Relaxed structures: CoNiSi4

In CoNiSi4, every Co atom was replaced by Pd or Pt. Each began in the structure of CoNiSi4, and the atoms and the lattice relaxed within its symmetry.

CoNiSi4 (R-3m), relaxed in r2SCAN (VASP):
{"group": "R-3m", "cell": {"a": 3.768, "c": 18.492}, "sites": [["Co", "3a", 0, 0, 0], ["Ni", "3b", 0, 0, 0.5], ["Si", "6c", 0, 0, 0.123], ["Si", "6c", 0, 0, 0.3732]]}

PdNiSi4 (R-3m), relaxed in r2SCAN (VASP):
{"group": "R-3m", "cell": {"a": 3.929, "c": 19.559}, "sites": [["Ni", "3b", 0, 0, 0.5], ["Pd", "3a", 0, 0, 0], ["Si", "6c", 0, 0, 0.1285], ["Si", "6c", 0, 0, 0.3814]]}

PtNiSi4 (R-3m), relaxed in r2SCAN (VASP):
{"group": "R-3m", "cell": {"a": 3.953, "c": 19.405}, "sites": [["Ni", "3b", 0, 0, 0.5], ["Pt", "3a", 0, 0, 0], ["Si", "6c", 0, 0, 0.1297], ["Si", "6c", 0, 0, 0.3808]]}

PtNiSi4 (R-3m), held on the lattice of CoNiSi4, relaxed in r2SCAN (VASP):
{"group": "R-3m", "cell": {"a": 3.768, "c": 18.491}, "sites": [["Ni", "3b", 0, 0, 0.5], ["Pt", "3a", 0, 0, 0], ["Si", "6c", 0, 0, 0.1303], ["Si", "6c", 0, 0, 0.3815]]}
